Crystal record: PbCd2SeTe2 (Imm2)

The starting structure is that of CdTe (F-43m), with 1/3 of the Te replaced by Se and 1/3 of the Cd replaced by Pb in one ordered arrangement.

Method
VASP relaxed the cell in r2SCAN, with PBE PAW potentials (Se, Cd, Te, Pb_d), a 450 eV cutoff, Gaussian smearing of 0.02 eV. That geometry also served for the hybrid HSE06@PBE (GPAW). A copy was also relaxed with PBEsol (VASP).

Computing times, on virtual CPUs of a shared server
Method | k-points | One run
r2SCAN (VASP) | 6×6×6 | not given
r2SCAN (GPAW) | 6×6×6 | 22 min on 8 CPUs
PBEsol (VASP) | 6×6×6 | not given
mBJ (VASP) | 6×6×6 | not given
HSE06@PBE (GPAW) | 3×3×3 | 4 min on 2 CPUs
One run is the wall time to compute the 6-atom cell from scratch, at fixed geometry with those k-points, plus any analysis of its bands, orbitals and charges, which differs between methods.

A machine-learned potential finds that this structure, once disturbed, distorts and gains at least 13 meV per atom. The HSE06@PBE k-mesh misses a band edge, which was reached by a step of 0.28 eV along the r2SCAN bands. Spin-orbit coupling is left out of the properties listed below, though the crystal holds Pb and Te.

Structure
The crystal is orthorhombic (Imm2). Its primitive cell in JSON:
{"lattice_angstrom": [[0.0, -4.7534, 0.0], [-4.576, 0.0, 0.0], [2.288, -2.3767, -10.1454]], "species": ["Se", "Cd", "Cd", "Te", "Te", "Pb"], "fractional": [[0.4032, 0.0968, 0.1935], [0.3327, 0.6673, 0.3347], [0.6733, 0.3267, 0.6533], [0.7554, 0.7446, 0.4892], [0.0953, 0.4047, 0.8094], [0.99, 0.01, 0.02]]}

Properties
Band gap (eV): r2SCAN gives 1.29, HSE06@PBE gives 1.48, PBEsol gives 0.92
Formation energy (eV/atom): r2SCAN gives −0.497, PBEsol gives −0.316
Volume per atom (Å³): r2SCAN gives 36.78, PBEsol gives 35.73
Harmonic-mean electron mass (m_e): r2SCAN gives 0.353, PBEsol gives 0.325

In r2SCAN the gap is indirect; the valence edge is mainly Te p and Se p; the conduction edge is mainly Pb p, Cd s and Te s.

Stability
At 0 K, the machine-learned potential SevenNet-0 finds no imaginary vibration in a supercell of 24 atoms.